Relaxed structures: Co2Ag3Cu

Films of Co2Ag3Cu with (11-20) faces were cut to different thicknesses. Each has the bulk's composition, and bare surfaces. Indices refer to the conventional cell of the ordered crystal (P3m1). The in-plane lattice was held at the bulk's, and all atoms relaxed.

Co2Ag3Cu (P3m1), spin-polarized, relaxed in r2SCAN:
{"group": "P3m1", "cell": {"a": 2.711, "c": 13.616}, "sites": [["Ag", "1a", 0, 0, 0.5886], ["Ag", "1a", 0, 0, 0.9237], ["Ag", "1c", "2/3", "1/3", 0.4026], ["Co", "1c", "2/3", "1/3", 0.0924], ["Co", "1c", "2/3", "1/3", 0.7555], ["Cu", "1a", 0, 0, 0.2372]]}

The (11-20) surface of Co2Ag3Cu (P3m1), 4.0 Å film, spin-polarized, relaxed in PBEsol:
18
Lattice="13.3304 0 0 0 4.6574 0 0 0 15.689" pbc="T T F"
Ag 5.473 2.306 6.396
Ag 1.038 2.379 6.432
Ag 7.945 3.946 6.394
Cu 10.128 2.402 6.669
Co 3.293 3.754 6.805
Co 12.115 3.778 6.806
Ag 1.05 0.082 7.844
Cu 10.059 0.102 7.844
Co 3.307 1.492 7.844
Co 12.118 1.495 7.844
Ag 7.865 1.629 7.844
Ag 5.588 4.644 7.844
Co 3.293 3.754 8.884
Co 12.115 3.778 8.883
Cu 10.128 2.402 9.02
Ag 5.473 2.306 9.293
Ag 1.038 2.379 9.257
Ag 7.945 3.946 9.295

The (11-20) surface of Co2Ag3Cu (P3m1), 4.0 Å film, spin-polarized, relaxed in r2SCAN:
18
Lattice="13.6162 0 0 0 4.6948 0 0 0 15.689" pbc="T T F"
Ag 5.592 2.333 6.39
Ag 1.08 2.419 6.417
Ag 8.131 3.964 6.381
Cu 10.322 2.419 6.674
Co 3.377 3.835 6.751
Co 12.356 3.774 6.771
Ag 1.05 0.078 7.844
Cu 10.284 0.089 7.844
Co 3.359 1.495 7.844
Co 12.374 1.494 7.844
Ag 8.039 1.622 7.844
Ag 5.722 4.681 7.844
Co 3.377 3.835 8.938
Co 12.356 3.774 8.918
Cu 10.322 2.419 9.015
Ag 5.592 2.333 9.299
Ag 1.08 2.419 9.272
Ag 8.131 3.964 9.308

The (11-20) surface of Co2Ag3Cu (P3m1), 5.4 Å film, spin-polarized, relaxed in PBEsol:
24
Lattice="13.3304 0 0 0 4.6574 0 0 0 17.0335" pbc="T T F"
Ag 7.942 3.975 6.344
Ag 1.036 2.406 6.424
Ag 5.494 2.352 6.354
Cu 10.1 2.47 6.797
Co 3.293 3.655 7.151
Co 12.13 3.712 7.157
Ag 5.579 0.018 7.732
Co 3.339 1.398 7.705
Co 12.1 1.424 7.707
Ag 7.862 1.659 7.742
Ag 1.061 0.1 7.778
Cu 10.046 0.118 7.775
Ag 5.579 2.347 9.302
Ag 1.061 2.429 9.256
Cu 10.046 2.447 9.258
Co 3.339 3.727 9.329
Co 12.1 3.753 9.326
Ag 7.862 3.988 9.291
Co 3.293 1.326 9.882
Co 12.13 1.383 9.877
Cu 10.1 0.141 10.237
Ag 1.036 0.077 10.61
Ag 5.494 0.023 10.679
Ag 7.942 1.647 10.689

The (11-20) surface of Co2Ag3Cu (P3m1), 5.4 Å film, spin-polarized, relaxed in r2SCAN:
24
Lattice="13.6162 0 0 0 4.6948 0 0 0 17.0335" pbc="T T F"
Ag 5.546 2.287 6.348
Ag 8.138 3.937 6.342
Ag 1.035 2.438 6.404
Cu 10.355 2.469 6.835
Co 3.327 3.779 6.888
Co 12.404 3.845 6.919
Cu 10.28 0.084 7.749
Ag 8.047 1.602 7.729
Ag 5.708 4.626 7.708
Ag 1.083 0.124 7.771
Co 3.428 1.475 7.868
Co 12.346 1.504 7.873
Co 3.428 3.823 9.166
Co 12.346 3.851 9.161
Ag 5.708 2.278 9.325
Cu 10.28 2.432 9.285
Ag 1.083 2.471 9.263
Ag 8.047 3.95 9.305
Co 3.327 1.431 10.145
Co 12.404 1.497 10.114
Cu 10.355 0.121 10.199
Ag 1.035 0.09 10.629
Ag 8.138 1.59 10.692
Ag 5.546 4.634 10.685

The (11-20) surface of Co2Ag3Cu (P3m1), 6.7 Å film, spin-polarized, relaxed in PBEsol:
30
Lattice="13.3304 0 0 0 4.6574 0 0 0 18.378" pbc="T T F"
Ag 5.46 2.312 6.307
Ag 7.989 3.949 6.32
Ag 0.992 2.375 6.377
Cu 10.148 2.411 6.789
Co 3.261 3.584 7.026
Co 12.134 3.71 7.02
Ag 1.06 0.085 7.728
Ag 7.864 1.631 7.711
Ag 5.555 4.65 7.676
Cu 10.083 0.099 7.859
Co 3.307 1.457 7.979
Co 12.118 1.5 7.986
Ag 5.52 2.326 9.189
Ag 1.063 2.423 9.189
Cu 10.098 2.385 9.189
Co 3.343 3.936 9.189
Ag 7.903 3.969 9.189
Co 12.09 3.956 9.189
Co 3.307 1.457 10.399
Co 12.118 1.5 10.392
Cu 10.083 0.099 10.519
Ag 1.06 0.085 10.65
Ag 7.864 1.631 10.667
Ag 5.555 4.65 10.702
Co 3.261 3.584 11.352
Co 12.134 3.71 11.358
Cu 10.148 2.411 11.589
Ag 0.992 2.375 12.001
Ag 5.46 2.312 12.071
Ag 7.989 3.949 12.058

The (11-20) surface of Co2Ag3Cu (P3m1), 6.7 Å film, spin-polarized, relaxed in r2SCAN:
30
Lattice="13.6162 0 0 0 4.6948 0 0 0 18.378" pbc="T T F"
Ag 5.511 2.261 6.279
Ag 8.21 3.959 6.274
Ag 0.944 2.424 6.353
Cu 10.393 2.468 6.805
Co 3.284 3.691 6.926
Co 12.366 3.894 6.933
Ag 5.709 4.6 7.641
Ag 1.074 0.113 7.744
Ag 8.043 1.619 7.656
Cu 10.293 0.105 7.876
Co 3.42 1.456 7.955
Co 12.377 1.565 8.009
Ag 5.695 2.247 9.189
Cu 10.262 2.343 9.189
Ag 1.143 2.461 9.189
Co 3.494 3.89 9.189
Co 12.322 3.889 9.189
Ag 8.08 3.977 9.189
Co 3.42 1.456 10.423
Co 12.377 1.565 10.369
Cu 10.293 0.105 10.502
Ag 1.074 0.113 10.634
Ag 8.043 1.619 10.722
Ag 5.709 4.6 10.737
Co 12.366 3.894 11.445
Co 3.284 3.691 11.452
Cu 10.393 2.468 11.573
Ag 0.944 2.424 12.025
Ag 5.511 2.261 12.099
Ag 8.21 3.959 12.104

The (11-20) surface of Co2Ag3Cu (P3m1), 8.1 Å film, spin-polarized, relaxed in PBEsol:
36
Lattice="13.3304 0 0 0 4.6574 0 0 0 19.7225" pbc="T T F"
Ag 5.446 2.333 6.274
Ag 8.023 3.944 6.294
Ag 1.012 2.392 6.354
Cu 10.153 2.386 6.837
Co 3.278 3.531 7.221
Co 12.138 3.645 7.19
Ag 5.571 0.011 7.619
Ag 1.058 0.096 7.691
Ag 7.857 1.629 7.664
Cu 10.08 0.08 7.891
Co 3.321 1.353 7.991
Co 12.104 1.424 8.015
Ag 1.044 2.443 9.126
Ag 5.507 2.366 9.129
Ag 7.888 3.973 9.155
Cu 10.097 2.427 9.251
Co 3.28 3.94 9.388
Co 12.115 3.946 9.364
Co 3.28 1.612 10.335
Co 12.115 1.617 10.358
Cu 10.097 0.098 10.471
Ag 5.507 0.037 10.594
Ag 1.044 0.114 10.596
Ag 7.888 1.644 10.568
Co 3.321 3.681 11.732
Co 12.104 3.753 11.707
Cu 10.08 2.408 11.831
Ag 1.058 2.425 12.032
Ag 5.571 2.34 12.104
Ag 7.857 3.957 12.059
Co 3.278 1.203 12.502
Co 12.138 1.316 12.533
Cu 10.153 0.057 12.886
Ag 5.446 0.004 13.448
Ag 1.012 0.063 13.368
Ag 8.023 1.615 13.428

The (11-20) surface of Co2Ag3Cu (P3m1), 8.1 Å film, spin-polarized, relaxed in r2SCAN:
36
Lattice="13.6162 0 0 0 4.6948 0 0 0 19.7225" pbc="T T F"
Ag 5.494 2.283 6.261
Ag 0.971 2.442 6.314
Ag 8.202 3.941 6.251
Cu 10.369 2.477 6.885
Co 3.29 3.652 7.05
Co 12.398 3.801 7.051
Ag 8.03 1.597 7.616
Ag 5.695 4.628 7.602
Ag 1.078 0.135 7.703
Cu 10.304 0.112 7.872
Co 3.429 1.413 8.004
Co 12.351 1.514 8.035
Ag 5.679 2.295 9.143
Ag 1.089 2.47 9.141
Ag 8.088 3.954 9.133
Cu 10.31 2.399 9.297
Co 3.401 3.892 9.309
Co 12.368 3.942 9.299
Cu 10.31 0.051 10.426
Co 3.401 1.545 10.413
Co 12.368 1.595 10.424
Ag 1.089 0.123 10.581
Ag 8.088 1.607 10.59
Ag 5.679 4.642 10.579
Co 3.429 3.76 11.718
Co 12.351 3.862 11.687
Cu 10.304 2.46 11.85
Ag 1.078 2.482 12.019
Ag 5.695 2.28 12.121
Ag 8.03 3.945 12.107
Co 3.29 1.305 12.672
Co 12.398 1.454 12.672
Cu 10.369 0.13 12.837
Ag 0.971 0.095 13.408
Ag 8.202 1.593 13.471
Ag 5.494 4.63 13.462
